Orthorhombic CdHg3MgSe5 from first principles

CdHg3MgSe5 was derived from CdHg3ZnSe5 (Imm2; itself made from CdHg4Se5 by substitution) by replacing Zn by Mg, then rearranging the Mg and Cd atoms into a pattern of space group C222.

The geometry is from HSE06 (VASP, 450 eV cutoff) under symmetry constraints. Values from r2SCAN (VASP), the machine-learned potential MACE-MPA-0 and PBEsol (GPAW) follow a separate relaxation.

Computing times, on virtual CPUs of a shared Intel Xeon server
Method | k-points | One run
HSE06 (VASP) | 2×2×2 | not given
PBEsol (GPAW) | 4×4×4 | 7.5 min on 8 CPUs
r2SCAN (VASP) | 4×4×4 | not given
TM (VASP) | 4×4×4 | not given
MACE-MPA-0 | n/a | under 1 s on 1 CPU
One run is the wall time to compute the 20-atom cell from scratch, at fixed geometry with those k-points, plus any analysis of its bands, orbitals and charges, which differs between methods. Semilocal runs correct the energies, forces and stresses of HSE06 (VASP) for a coarse k-mesh, and a single run's time leaves them out.

Spin-orbit coupling is left out of the properties listed below, though the crystal holds Hg. The HSE06 k-mesh is coarse, which can put its gap about 0.1 eV off.

Orthorhombic, C222 (No. 21), with a = 6.135 Å, b = 30.563 Å, c = 6.133 Å
Mg 4h (0, 0.4007, 1/2)
Cd 4g (0, 0.0996, 0)
Se 8l (0.255, 0.1477, 0.257), 8l (0.245, 0.5512, 0.255), 4k (1/4, 3/4, 0.248)
Hg 4h (0, 0.1994, 1/2), 4g (0, 0.3016, 0), 2b (0, 1/2, 0), 2d (0, 0, 1/2)

Mg has 4 Se at 2.58 Å; Cd has 4 Se at 2.66 Å; Hg has 4 Se at 2.67 to 2.68 Å.

At 0 K, MACE-MPA-0 finds no imaginary vibration in a supercell of 80 atoms.

Property | HSE06 | r2SCAN | MACE-MPA-0 | PBEsol
Band gap (eV) | 0.81 | 0.34 | n/a | 0.00
Formation energy (eV/atom) | −0.615 | −0.580 | −0.495 | −0.487
Volume per atom (Å³) | 28.75 | 28.79 | 30.13 | 28.25
Bulk modulus (GPa) | n/a | n/a | 39 | n/a
Harmonic-mean electron mass (m_e) | n/a | 0.043 | n/a | n/a
Harmonic-mean hole mass (m_e) | n/a | 0.12 | n/a | n/a

In HSE06 the valence edge is mainly Se p; the conduction edge is mainly Hg s and Se s.